Relaxed structures: LaCdSi

In LaCdSi, a fraction x of the La atoms was replaced by Ca. Every composition used one cell of 12 atoms with 4 of these sites, and the atoms and the lattice relaxed.

LaCdSi (Cmcm), relaxed in r2SCAN (our DFT code):
{"group": "Cmcm", "cell": {"a": 4.445, "b": 7.706, "c": 8.799}, "sites": [["Cd", "4c", 0, 0.3333, 0.75], ["La", "4a", 0, 0, 0], ["Si", "4c", 0, 0.3335, 0.25]]}

LaCdSi (Cmcm), relaxed in PBEsol (our DFT code):
{"group": "Cmcm", "cell": {"a": 4.418, "b": 7.663, "c": 8.529}, "sites": [["Cd", "4c", 0, 0.3334, 0.75], ["La", "4a", 0, 0, 0], ["Si", "4c", 0, 0.3336, 0.25]]}

LaCdSi (Cmcm), relaxed in r2SCAN+rVV10 (our DFT code):
{"group": "Cmcm", "cell": {"a": 4.431, "b": 7.684, "c": 8.735}, "sites": [["Cd", "4c", 0, 0.3333, 0.75], ["La", "4a", 0, 0, 0], ["Si", "4c", 0, 0.3335, 0.25]]}

LaCdSi (Cmcm), relaxed in r2SCAN-L (VASP):
{"group": "Cmcm", "cell": {"a": 4.456, "b": 7.72, "c": 8.728}, "sites": [["Cd", "4c", 0, 0.3335, 0.75], ["La", "4a", 0, 0, 0], ["Si", "4c", 0, 0.3333, 0.25]]}

LaCdSi (Cmcm), relaxed in HSE06 (our DFT code):
{"group": "Cmcm", "cell": {"a": 4.449, "b": 7.715, "c": 8.74}, "sites": [["Cd", "4c", 0, 0.3333, 0.75], ["La", "4a", 0, 0, 0], ["Si", "4c", 0, 0.3335, 0.25]]}

LaCdSi (Cmcm), relaxed in AM05 (SIESTA):
{"group": "Cmcm", "cell": {"a": 4.436, "b": 7.696, "c": 8.485}, "sites": [["Cd", "4c", 0, 0.3334, 0.75], ["La", "4a", 0, 0, 0], ["Si", "4c", 0, 0.3336, 0.25]]}

CaLa3Cd4Si4 (C2/m), relaxed in PBEsol (our DFT code):
{"group": "C2/m", "cell": {"a": 18.37, "b": 4.438, "c": 7.685, "beta": 114.48}, "sites": [["Ca", "2a", 0, 0, 0], ["Cd", "4i", 0.1222, 0.5, 0.9583], ["Cd", "4i", 0.1259, 0, 0.4575], ["La", "2d", 0, 0.5, 0.5], ["La", "4i", 0.2491, 0, 0.2476], ["Si", "4i", 0.1242, 0, 0.7894], ["Si", "4i", 0.1299, 0.5, 0.2991]]}

CaLaCd2Si2 (Imm2), unstable to distortion according to a learned potential, relaxed in PBEsol (our DFT code):
{"group": "Imm2", "cell": {"a": 4.475, "b": 16.039, "c": 7.771}, "sites": [["Ca", "4d", 0, 0.1237, 0.0052], ["Cd", "2a", 0, 0, 0.6712], ["Cd", "2b", 0, 0.5, 0.6605], ["Cd", "4d", 0, 0.2585, 0.3347], ["La", "4d", 0, 0.3734, 0.9942], ["Si", "2a", 0, 0, 0.3362], ["Si", "2b", 0, 0.5, 0.3306], ["Si", "4d", 0, 0.2464, 0.6666]]}

CaLaCd2Si2 (Imm2), unstable to distortion according to a learned potential, relaxed in r2SCAN+rVV10 (our DFT code):
{"group": "Imm2", "cell": {"a": 4.471, "b": 16.665, "c": 7.741}, "sites": [["Ca", "4d", 0, 0.1237, 0.0015], ["Cd", "2a", 0, 0, 0.6707], ["Cd", "2b", 0, 0.5, 0.6611], ["Cd", "4d", 0, 0.2562, 0.335], ["La", "4d", 0, 0.3738, 0.9965], ["Si", "2a", 0, 0, 0.336], ["Si", "2b", 0, 0.5, 0.33], ["Si", "4d", 0, 0.2488, 0.6682]]}

CaLaCd2Si2 (Imm2), unstable to distortion according to a learned potential, relaxed in HSE06 (our DFT code):
{"group": "Imm2", "cell": {"a": 4.496, "b": 16.723, "c": 7.788}, "sites": [["Ca", "4d", 0, 0.1239, 0.0009], ["Cd", "2a", 0, 0, 0.6709], ["Cd", "2b", 0, 0.5, 0.6611], ["Cd", "4d", 0, 0.2556, 0.3347], ["La", "4d", 0, 0.374, 0.9971], ["Si", "2a", 0, 0, 0.3372], ["Si", "2b", 0, 0.5, 0.3295], ["Si", "4d", 0, 0.2474, 0.668]]}

CaLaCd2Si2 (Imm2), unstable to distortion according to a learned potential, relaxed in AM05 (SIESTA) (doubtful: it relaxed to a cell whose proportions differ from the given one's by over 8%):
{"group": "Imm2", "cell": {"a": 4.51, "b": 15.665, "c": 7.854}, "sites": [["Ca", "4d", 0, 0.124, 0.9916], ["Cd", "2a", 0, 0, 0.3282], ["Cd", "2b", 0, 0.5, 0.3407], ["Cd", "4d", 0, 0.2618, 0.6649], ["La", "4d", 0, 0.3734, 0.0085], ["Si", "2a", 0, 0, 0.665], ["Si", "2b", 0, 0.5, 0.6683], ["Si", "4d", 0, 0.2455, 0.3339]]}

Ca3LaCd4Si4 (C2/m), unstable to distortion according to a learned potential, relaxed in PBEsol (our DFT code) (doubtful: two programs disagree under PBEsol):
{"group": "C2/m", "cell": {"a": 17.316, "b": 4.499, "c": 7.791, "beta": 116.35}, "sites": [["Ca", "2a", 0, 0, 0], ["Ca", "4i", 0.2487, 0, 0.237], ["Cd", "4i", 0.1227, 0.5, 0.96], ["Cd", "4i", 0.1371, 0, 0.4688], ["La", "2d", 0, 0.5, 0.5], ["Si", "4i", 0.12, 0, 0.787], ["Si", "4i", 0.1284, 0.5, 0.296]]}

CaCdSi (Cmcm), relaxed in r2SCAN+rVV10 (our DFT code):
{"group": "Cmcm", "cell": {"a": 4.476, "b": 7.745, "c": 8.003}, "sites": [["Ca", "4a", 0, 0, 0], ["Cd", "4c", 0, 0.3334, 0.75], ["Si", "4c", 0, 0.3332, 0.25]]}

CaCdSi (Cmcm), relaxed in r2SCAN-L (VASP):
{"group": "Cmcm", "cell": {"a": 4.492, "b": 7.776, "c": 8.03}, "sites": [["Ca", "4a", 0, 0, 0], ["Cd", "4c", 0, 0.3334, 0.75], ["Si", "4c", 0, 0.3332, 0.25]]}

CaCdSi (Cmcm), relaxed in HSE06 (our DFT code):
{"group": "Cmcm", "cell": {"a": 4.502, "b": 7.789, "c": 8.127}, "sites": [["Ca", "4a", 0, 0, 0], ["Cd", "4c", 0, 0.3334, 0.75], ["Si", "4c", 0, 0.3331, 0.25]]}
